ZrMn2O6 (P-31m)

ZrMn2O6 was derived from TiMn2O6 (P-31m) by replacing Ti by Zr.

We optimised the atoms and lattice with plane-wave r2SCAN in our DFT code, keeping the symmetry. For comparison we relaxed it with the hybrid HSE06 (our DFT code) and PBEsol (our DFT code).

Computing times, on virtual CPUs of a shared Intel Xeon server
Method | k-points | One run
r2SCAN (our DFT code) | 8×8×8 | 2.3 min on 2 CPUs
PBEsol (our DFT code) | 8×8×8 | 2.1 min on 1 CPU
r2SCAN+rVV10 (our DFT code) | 8×8×8 | 96 s on 1 CPU
mTASK (VASP) | 8×8×8 | not given
HSE06 (our DFT code) | 8×8×8 | 1.9 min on 12 CPUs
PBEsol+DMFT (w2dynamics) | 10×10×10 | not given
One run is the wall time to compute the 9-atom cell from scratch, at fixed geometry with those k-points, plus any analysis of its bands, orbitals and charges, which differs between methods. DMFT's k-points and times are for primitive cells, which can have fewer atoms, and one run covers its bands and all the iterations of its loop.

The formation energy's elemental references include antiferromagnetic fcc Mn. Bulk ZrMn2O6 was computed with parallel spins. At its relaxed geometry under PBEsol, the lower of two antiparallel starts ends about 35 meV per magnetic atom lower, so the moment, gap and stability given are not the ground state's.

{"space_group": "P-31m (No. 162)", "abc_angstrom": [4.853, 4.853, 4.567], "angles": [90, 90, 120], "sites": [["O", "6k", 0, 0.3518, 0.2265], ["Zr", "1b", 0, 0, 0.5], ["Mn", "2c", 0.3333, 0.6667, 0]]}

Zr has 6 O at 2.12 Å; Mn has 6 O at 1.88 Å.

At 0 K, r2SCAN finds no imaginary vibration at the zone centre.

Band gap (eV): r2SCAN gives 2.16, HSE06 gives 3.54, PBEsol gives 1.10
Formation energy (eV/atom): r2SCAN gives −2.591, HSE06 gives −2.289, PBEsol gives −2.322
Spin moment per atom (μB): r2SCAN gives 0.67, HSE06 gives 0.67, PBEsol gives 0.67
Volume per atom (Å³): r2SCAN gives 10.35, HSE06 gives 10.26, PBEsol gives 10.24
Harmonic-mean hole mass (m_e): r2SCAN gives 1.61, HSE06 gives 1.67, PBEsol gives 1.51
Highest TO phonon at Γ (cm⁻¹): r2SCAN gives 767, PBEsol gives 753

In r2SCAN the valence edge is mainly O p and Mn d. Dynamical mean-field theory (PBEsol+DMFT in w2dynamics; U = 6.8 eV and J = 0.76 eV on Mn d; a static U of 8 eV on O p) describes the paramagnet at 600 K. Such results depend on U and J, and a gap is typically 0.6 eV off. The paramagnet is an insulator, whose states are 54% Mn d just below the gap and 79% just above. It has a gap of about 2.2 eV and unscreened d moments of up to 2.9 μB.